Computed properties of Ti2SnN (R-3m)

Ti2SnN was built from Ti2GeN (R-3m) by replacing Ge by Sn.

r2SCAN: meta-GGA DFT (our DFT code), gave the structure
HSE06: hybrid DFT (our DFT code), relaxed for itself
PBEsol: plane-wave DFT (our DFT code), relaxed for itself
RPA@r2SCAN: random-phase approximation (VASP), at the r2SCAN geometry

Computing times, on virtual CPUs of a shared AMD EPYC server
Method | k-points | One run
r2SCAN (our DFT code) | 14×14×14 | 54 s on 1 CPU
r2SCAN (VASP) | 14×14×14 | not given
PBEsol (our DFT code) | 14×14×14 | 49 s on 1 CPU
LAK (VASP) | 14×14×14 | not given
MS-PBEl (VASP) | 14×14×14 | not given
HISS (our DFT code) | 11×11×11 | 35 s on 6 CPUs
HSE06 (our DFT code) | 11×11×11 | 23 s on 8 CPUs
RPA@r2SCAN (VASP) | n/a | not given
One run is the wall time to compute the 4-atom cell from scratch, at fixed geometry with those k-points, plus any analysis of its bands, orbitals and charges, which differs between methods. The RPA's time for a cell covers about twenty starts of its program, on the primitive cell and several k-meshes, which count as one run.

The RPA's numerical error is about 5 meV per atom in a crystal with a clear gap and 15 in one without, or at times three times that, so it doesn't resolve smaller differences. The Fermi velocity is from interpolated bands, which at times puts it 10 to 20% too low. HSE06 tends to make a metal's bands too wide and its moments too large, so a GGA is often nearer to measurement. The density of states is a broadened average over interpolated bands, and can be 20% or more from the value at the Fermi level itself.

The crystal is trigonal (R-3m). Its primitive cell in fractional coordinates:
a, b, c = 3.17, 3.17, 6.989 Å; α, β, γ = 103.11°, 90°, 120°
N 0.5 0 0.5
Ti 0.7829 0.5658 0.3486
Ti 0.2171 0.4342 0.6514
Sn 0 0 0

At 0 K, r2SCAN finds no imaginary vibration at the zone centre.

Property | r2SCAN | HSE06 | PBEsol | RPA@r2SCAN
Formation energy (eV/atom) | −1.135 | −1.091 | −1.197 | −1.054
Volume per atom (Å³) | 14.67 | 14.52 | 14.34 | n/a
Bulk modulus (GPa) | n/a | 147 | 145 | n/a
Density of states at E_F (states/eV per atom) | 0.69 | 0.48 | 0.71 | n/a
Shear modulus (GPa) | n/a | n/a | 61 | n/a
Debye temperature from elasticity (K) | n/a | n/a | 418 | n/a
Highest phonon at Γ (cm⁻¹) | 583 | 602 | 609 | n/a
Mean Fermi velocity (10⁵ m/s) | 4.0 | 5.4 | 3.8 | n/a

It has no band gap in r2SCAN, and the states at the Fermi level are mainly Ti d. It has none in HISS or HSE06 either. The machine-learned potential PET-OMAD-S disagrees on the shear modulus, giving 40 GPa.